Relaxed structures: Pt2SSeTe2

Biaxial strain was applied to Pt2SSeTe2 in the (001) plane. Positive strain is tensile. Indices refer to the conventional cell of the ordered crystal (Pm). On the hexagonal axes of the simpler crystal in which S and Se aren't told apart, (001) is of the type {10-10}. The atoms and the rest of the lattice relaxed, so that the only stress is the imposed one.

Pt2SSeTe2 (Pm), relaxed in r2SCAN+rVV10 (VASP):
{"group": "Pm", "cell": {"a": 5.086, "b": 3.867, "c": 6.696, "beta": 90.14}, "sites": [["Pt", "1a", 0.0152, 0, 0.6712], ["Pt", "1b", 0.0095, 0.5, 0.162], ["S", "1b", 0.2392, 0.5, 0.8362], ["Se", "1a", 0.2641, 0, 0.3313], ["Te", "1a", 0.7273, 0, 0.9994], ["Te", "1b", 0.7446, 0.5, 0.4999]]}

Pt2SSeTe2 (Pm), relaxed in optB88-vdW (CP2K):
{"group": "Pm", "cell": {"a": 5.246, "b": 3.925, "c": 6.794, "beta": 90.22}, "sites": [["Pt", "1a", 0.0179, 0, 0.6718], ["Pt", "1b", 0.0112, 0.5, 0.1615], ["S", "1b", 0.2372, 0.5, 0.8369], ["Se", "1a", 0.2618, 0, 0.3312], ["Te", "1a", 0.7268, 0, 0.9988], ["Te", "1b", 0.7452, 0.5, 0.4998]]}

Pt2SSeTe2 (Pm), -2% biaxial strain in the (001) plane, relaxed in rev-vdW-DF2 (Quantum ESPRESSO):
{"group": "Pm", "cell": {"a": 4.881, "b": 3.824, "c": 6.857, "beta": 90.9}, "sites": [["Pt", "1a", 0.0196, 0, 0.328], ["Pt", "1b", 0.0121, 0.5, 0.8384], ["S", "1b", 0.2501, 0.5, 0.1642], ["Se", "1a", 0.2726, 0, 0.6692], ["Te", "1a", 0.7127, 0, 0.0007], ["Te", "1b", 0.7329, 0.5, 0.4996]]}

Pt2SSeTe2 (Pm), -2% biaxial strain in the (001) plane, relaxed in r2SCAN+rVV10 (VASP):
{"group": "Pm", "cell": {"a": 4.986, "b": 3.79, "c": 6.788, "beta": 91.0}, "sites": [["Pt", "1a", 0.0159, 0, 0.3284], ["Pt", "1b", 0.0096, 0.5, 0.838], ["S", "1b", 0.2443, 0.5, 0.1647], ["Se", "1a", 0.2688, 0, 0.6699], ["Te", "1a", 0.7212, 0, 0.9997], ["Te", "1b", 0.7401, 0.5, 0.4993]]}

Pt2SSeTe2 (Pm), -2% biaxial strain in the (001) plane, relaxed in optB88-vdW (CP2K):
{"group": "Pm", "cell": {"a": 5.143, "b": 3.847, "c": 6.888, "beta": 90.97}, "sites": [["Pt", "1a", 0.0187, 0, 0.3279], ["Pt", "1b", 0.0113, 0.5, 0.8384], ["S", "1b", 0.2418, 0.5, 0.1645], ["Se", "1a", 0.2663, 0, 0.6704], ["Te", "1a", 0.7211, 0, 0], ["Te", "1b", 0.7408, 0.5, 0.4989]]}

Pt2SSeTe2 (Pm), -1% biaxial strain in the (001) plane, relaxed in rev-vdW-DF2 (Quantum ESPRESSO):
{"group": "Pm", "cell": {"a": 4.93, "b": 3.863, "c": 6.805, "beta": 90.38}, "sites": [["Pt", "1a", 0.0191, 0, 0.3281], ["Pt", "1b", 0.0121, 0.5, 0.8384], ["S", "1b", 0.2478, 0.5, 0.1641], ["Se", "1a", 0.2708, 0, 0.669], ["Te", "1a", 0.7152, 0, 0.0007], ["Te", "1b", 0.735, 0.5, 0.4998]]}

Pt2SSeTe2 (Pm), -1% biaxial strain in the (001) plane, relaxed in r2SCAN+rVV10 (VASP):
{"group": "Pm", "cell": {"a": 5.037, "b": 3.829, "c": 6.74, "beta": 90.44}, "sites": [["Pt", "1a", 0.0156, 0, 0.3286], ["Pt", "1b", 0.0095, 0.5, 0.838], ["S", "1b", 0.2417, 0.5, 0.1643], ["Se", "1a", 0.2665, 0, 0.6694], ["Te", "1a", 0.7242, 0, 0.0001], ["Te", "1b", 0.7424, 0.5, 0.4996]]}

Pt2SSeTe2 (Pm), -1% biaxial strain in the (001) plane, relaxed in optB88-vdW (CP2K):
{"group": "Pm", "cell": {"a": 5.195, "b": 3.886, "c": 6.84, "beta": 90.39}, "sites": [["Pt", "1a", 0.0183, 0, 0.328], ["Pt", "1b", 0.0113, 0.5, 0.8384], ["S", "1b", 0.2394, 0.5, 0.1638], ["Se", "1a", 0.264, 0, 0.6696], ["Te", "1a", 0.724, 0, 0.0006], ["Te", "1b", 0.743, 0.5, 0.4996]]}

Pt2SSeTe2 (Pm), +1% biaxial strain in the (001) plane, relaxed in rev-vdW-DF2 (Quantum ESPRESSO):
{"group": "Pm", "cell": {"a": 5.029, "b": 3.941, "c": 6.707, "beta": 90.71}, "sites": [["Pt", "1a", 0.0183, 0, 0.6716], ["Pt", "1b", 0.0118, 0.5, 0.1614], ["S", "1b", 0.243, 0.5, 0.8367], ["Se", "1a", 0.267, 0, 0.3319], ["Te", "1a", 0.7205, 0, 0.999], ["Te", "1b", 0.7394, 0.5, 0.4995]]}

Pt2SSeTe2 (Pm), +1% biaxial strain in the (001) plane, relaxed in r2SCAN+rVV10 (VASP):
{"group": "Pm", "cell": {"a": 5.138, "b": 3.906, "c": 6.652, "beta": 90.77}, "sites": [["Pt", "1a", 0.0149, 0, 0.6711], ["Pt", "1b", 0.0093, 0.5, 0.1619], ["S", "1b", 0.2366, 0.5, 0.8369], ["Se", "1a", 0.2615, 0, 0.3322], ["Te", "1a", 0.7305, 0, 0.9986], ["Te", "1b", 0.7472, 0.5, 0.4992]]}

Pt2SSeTe2 (Pm), +1% biaxial strain in the (001) plane, relaxed in optB88-vdW (CP2K):
{"group": "Pm", "cell": {"a": 5.299, "b": 3.964, "c": 6.75, "beta": 90.84}, "sites": [["Pt", "1a", 0.0175, 0, 0.6716], ["Pt", "1b", 0.011, 0.5, 0.1614], ["S", "1b", 0.2348, 0.5, 0.8377], ["Se", "1a", 0.2593, 0, 0.3321], ["Te", "1a", 0.7298, 0, 0.998], ["Te", "1b", 0.7476, 0.5, 0.4991]]}

Pt2SSeTe2 (Pm), +2% biaxial strain in the (001) plane, relaxed in rev-vdW-DF2 (Quantum ESPRESSO):
{"group": "Pm", "cell": {"a": 5.078, "b": 3.98, "c": 6.663, "beta": 91.25}, "sites": [["Pt", "1a", 0.0178, 0, 0.6714], ["Pt", "1b", 0.0117, 0.5, 0.1613], ["S", "1b", 0.2406, 0.5, 0.8371], ["Se", "1a", 0.2649, 0, 0.3324], ["Te", "1a", 0.7234, 0, 0.9987], ["Te", "1b", 0.7416, 0.5, 0.4992]]}

Pt2SSeTe2 (Pm), +2% biaxial strain in the (001) plane, relaxed in r2SCAN+rVV10 (VASP):
{"group": "Pm", "cell": {"a": 5.188, "b": 3.945, "c": 6.609, "beta": 91.41}, "sites": [["Pt", "1a", 0.0146, 0, 0.6709], ["Pt", "1b", 0.0091, 0.5, 0.1619], ["S", "1b", 0.2341, 0.5, 0.8376], ["Se", "1a", 0.2589, 0, 0.3331], ["Te", "1a", 0.7336, 0, 0.9979], ["Te", "1b", 0.7497, 0.5, 0.4986]]}

Pt2SSeTe2 (Pm), +2% biaxial strain in the (001) plane, relaxed in optB88-vdW (CP2K):
{"group": "Pm", "cell": {"a": 5.351, "b": 4.004, "c": 6.709, "beta": 91.43}, "sites": [["Pt", "1a", 0.0171, 0, 0.6714], ["Pt", "1b", 0.0109, 0.5, 0.1613], ["S", "1b", 0.2325, 0.5, 0.8384], ["Se", "1a", 0.2569, 0, 0.3329], ["Te", "1a", 0.7327, 0, 0.9974], ["Te", "1b", 0.75, 0.5, 0.4985]]}

Pt2SSeTe2 (Pm), +2% biaxial strain in the (001) plane, other dimensions held, relaxed in rev-vdW-DF2 (Quantum ESPRESSO):
{"group": "Pm", "cell": {"a": 5.079, "b": 3.98, "c": 6.756, "beta": 90.17}, "sites": [["Pt", "1a", 0.0172, 0, 0.6711], ["Pt", "1b", 0.0116, 0.5, 0.1613], ["S", "1b", 0.2381, 0.5, 0.8352], ["Se", "1a", 0.263, 0, 0.3302], ["Te", "1a", 0.726, 0, 0.0011], ["Te", "1b", 0.744, 0.5, 0.501]]}

Pt2SSeTe2 (Pm), +2% biaxial strain in the (001) plane, other dimensions held, relaxed in r2SCAN+rVV10 (VASP):
{"group": "Pm", "cell": {"a": 5.189, "b": 3.945, "c": 6.695, "beta": 90.15}, "sites": [["Pt", "1a", 0.0142, 0, 0.6706], ["Pt", "1b", 0.0091, 0.5, 0.1619], ["S", "1b", 0.2319, 0.5, 0.8351], ["Se", "1a", 0.2569, 0, 0.3302], ["Te", "1a", 0.7361, 0, 0.0009], ["Te", "1b", 0.7518, 0.5, 0.5013]]}

Pt2SSeTe2 (Pm), +2% biaxial strain in the (001) plane, other dimensions held, relaxed in optB88-vdW (CP2K):
{"group": "Pm", "cell": {"a": 5.353, "b": 4.004, "c": 6.794, "beta": 90.23}, "sites": [["Pt", "1a", 0.0167, 0, 0.6711], ["Pt", "1b", 0.0108, 0.5, 0.1614], ["S", "1b", 0.2305, 0.5, 0.8359], ["Se", "1a", 0.2551, 0, 0.3301], ["Te", "1a", 0.735, 0, 0.0004], ["Te", "1b", 0.7519, 0.5, 0.5011]]}
